Monoclinic Nb4CoNi3Si4 from first principles

Nb4CoNi3Si4 was derived from TiCoSi (Pnma) by replacing 75% of the Co by Ni in an ordered pattern, then replacing Ti by Nb.

How was it computed?
VASP relaxed the cell in r2SCAN, with PBE PAW potentials (Si, Co, Ni, Nb_sv), a 450 eV cutoff, Gaussian smearing of 0.1 eV. A copy was also relaxed with the machine-learned potential MACE-MPA-0.

Computing times, on virtual CPUs of a shared Intel Xeon server
Method | k-points | One run
r2SCAN (VASP) | 5×9×5 | 3.3 min on 12 CPUs
mBEEF (VASP) | 5×9×5 | 12 min on 4 CPUs
MACE-MPA-0 | n/a | 2 s on 1 CPU
One run is the wall time to compute the 12-atom cell from scratch, at fixed geometry with those k-points, plus any analysis of its bands, orbitals and charges, which differs between methods.

The properties listed below are for a state with no moment on Co or Ni. The density of states is a broadened average over interpolated bands, and can be 20% or more from the value at the Fermi level itself.

Where are the atoms?
data_Nb4CoNi3Si4
_symmetry_space_group_name_H-M 'Pm'
_symmetry_Int_Tables_number 6
_cell_length_a 6.213
_cell_length_b 3.653
_cell_length_c 7.044
_cell_angle_alpha 90
_cell_angle_beta 90.28
_cell_angle_gamma 90
loop_
_atom_site_label
_atom_site_fract_x
_atom_site_fract_y
_atom_site_fract_z
Si1 0.7778 0.5 0.6194
Si2 0.2234 0 0.3838
Si3 0.7204 0 0.1179
Si4 0.2791 0.5 0.8794
Nb1 0.5219 0.5 0.3246
Nb2 0.4778 0 0.6754
Nb3 0.9829 0 0.8227
Nb4 0.0207 0.5 0.1778
Ni1 0.651 0.5 0.9334
Ni2 0.3477 0 0.0673
Ni3 0.8557 0 0.4377
Co1 0.1417 0.5 0.5607

What does the calculation predict?
Method | Formation energy (eV/atom) | Volume per atom (Å³) | Bulk modulus (GPa) | Density of states within 0.4 eV of E_F (states/eV per atom)
r2SCAN | −0.741 | 13.32 | n/a | 0.58
MACE-MPA-0 | −0.733 | 13.60 | 216 | n/a

It has no band gap in r2SCAN, and the states at the Fermi level are mainly Nb d and Ni d.

What is known of its stability?
At 0 K, MACE-MPA-0 finds no imaginary vibration in a supercell of 48 atoms.